Computed properties of MoAsP (C2/m)

MoAsP was modelled from TaAsP (C2/m; itself made from NbAs2 by substitution) by replacing Ta by Mo.

The geometry is from PBEsol (GPAW, 500 eV cutoff) under symmetry constraints. Values from the machine-learned potential PET-OMat-S follow a separate relaxation.

Computing times, on virtual CPUs of a shared server
Method | k-points | One run
PBEsol (GPAW) | 12×12×6 | 4 min on 8 CPUs
PET-OMat-S | n/a | under 1 s on 1 CPU
One run is the wall time to compute the 6-atom cell from scratch, at fixed geometry with those k-points, plus any analysis of its bands, orbitals and charges, which differs between methods.

The density of states is a broadened average over interpolated bands, and can be 20% or more from the value at the Fermi level itself. The formation energy's elemental references include orthorhombic P.

data_MoAsP
_symmetry_space_group_name_H-M 'C2/m'
_symmetry_Int_Tables_number 12
_cell_length_a 8.75
_cell_length_b 3.204
_cell_length_c 7.542
_cell_angle_alpha 90
_cell_angle_beta 117.91
_cell_angle_gamma 90
loop_
_atom_site_label
_atom_site_fract_x
_atom_site_fract_y
_atom_site_fract_z
P1 0.3981 0 0.0968
As1 0.1471 0 0.5348
Mo1 0.1488 0 0.1929

At 0 K, PET-OMat-S finds no imaginary vibration in a supercell of 48 atoms.

Method | Formation energy (eV/atom) | Volume per atom (Å³) | Bulk modulus (GPa) | Density of states at E_F (states/eV per atom)
PBEsol | −0.415 | 15.57 | n/a | 0.35
PET-OMat-S | −0.327 | 16.12 | 142 | n/a

It has no band gap in PBEsol, and the states at the Fermi level are mainly Mo d.